Pb2CGe (I-42d)

Pb2CGe was modelled from Si2CGe (I-42d; itself made from SiGe by substitution) by replacing Si by Pb.

Structure relaxed by r2SCAN in the program VASP. Relaxed separately: PBEsol (Quantum ESPRESSO).

Computing times, on virtual CPUs of a shared Intel Xeon server
Method | k-points | One run
r2SCAN (VASP) | 8×8×8 | not given
PBEsol (Quantum ESPRESSO) | 8×8×8 | 6.2 min on 8 CPUs
mBEEF (VASP) | 8×8×8 | not given
MS2 (VASP) | 8×8×8 | not given
HSE06 (VASP) | 8×8×8 | not given
One run is the wall time to compute the 8-atom cell from scratch, at fixed geometry with those k-points, plus any analysis of its bands, orbitals and charges, which differs between methods. HSE06 (VASP) takes its exact exchange from every second k-point along each axis.

The formation energy's elemental references include diamond-cubic C. The density of states is a broadened average over interpolated bands, and can be 20% or more from the value at the Fermi level itself.

{"space_group": "I-42d (No. 122)", "abc_angstrom": [5.884, 5.884, 11.366], "angles": [90, 90, 90], "sites": [["C", "4a", 0, 0, 0], ["Pb", "8d", 0.1947, 0.25, 0.125], ["Ge", "4b", 0, 0, 0.5]]}

Method | Formation energy (eV/atom) | Volume per atom (Å³) | Density of states at E_F (states/eV per atom)
r2SCAN | 0.872 | 24.59 | 0.09
PBEsol | 0.942 | 24.15 | 0.12

It has no band gap in r2SCAN, and the states at the Fermi level are mainly Ge p, C p and Pb p. It has none in HSE06 either.

In r2SCAN it is unstable against its elements.